Orthorhombic TaW2MoSe8 from first principles

The starting structure is that of WSe2 (P6_3/mmc), with 1/4 of the W replaced by Ta and 1/4 of the W replaced by Mo in one ordered arrangement.

How was it computed?
r2SCAN+D3(BJ): meta-GGA DFT (VASP), gave the structure
rev-vdW-DF2: plane-wave DFT (VASP), relaxed for itself

Computing times, on virtual CPUs of a shared Intel Xeon server
Method | k-points | One run
r2SCAN+D3(BJ) (VASP) | 9×9×9 | 4.8 min on 16 CPUs
rev-vdW-DF2 (VASP) | 9×9×9 | 2.5 min on 16 CPUs
One run is the wall time to compute the 12-atom cell from scratch, at fixed geometry with those k-points, plus any analysis of its bands, orbitals and charges, which differs between methods.

The density of states is a broadened average over interpolated bands, and can be 20% or more from the value at the Fermi level itself.

Where are the atoms?
The crystal is orthorhombic (Imm2). Its primitive cell in fractional coordinates:
a, b, c = 3.342, 5.791, 13.351 Å; α, β, γ = 77.47°, 97.19°, 90°
Se 0.8138 0.5197 0.6276
Se 0.0651 0.5989 0.1301
Se 0.6862 0.6471 0.3724
Se 0.9349 0.7291 0.8699
Se 0.3138 0.0195 0.6276
Se 0.5639 0.106 0.1277
Se 0.1862 0.1472 0.3724
Se 0.4361 0.2337 0.8723
Mo 0 0.3352 0
Ta 0.5 0.8302 0
W 0.25 0.4167 0.5
W 0.75 0.9167 0.5

What does the calculation predict?
Property | Method and value
Formation energy (eV/atom) | r2SCAN+D3(BJ) gives −0.718, rev-vdW-DF2 gives −0.641
Volume per atom (Å³) | r2SCAN+D3(BJ) gives 20.85, rev-vdW-DF2 gives 20.87
Density of states within 0.4 eV of E_F (states/eV per atom) | r2SCAN+D3(BJ) gives 0.30, rev-vdW-DF2 gives 0.34

It has no band gap in r2SCAN+D3(BJ), and the states at the Fermi level are mainly Mo d, Ta d and Se p. The tight-binding model GFN1-xTB disagrees on the density of states within 0.4 eV of E_F, giving 0.49 states/eV per atom.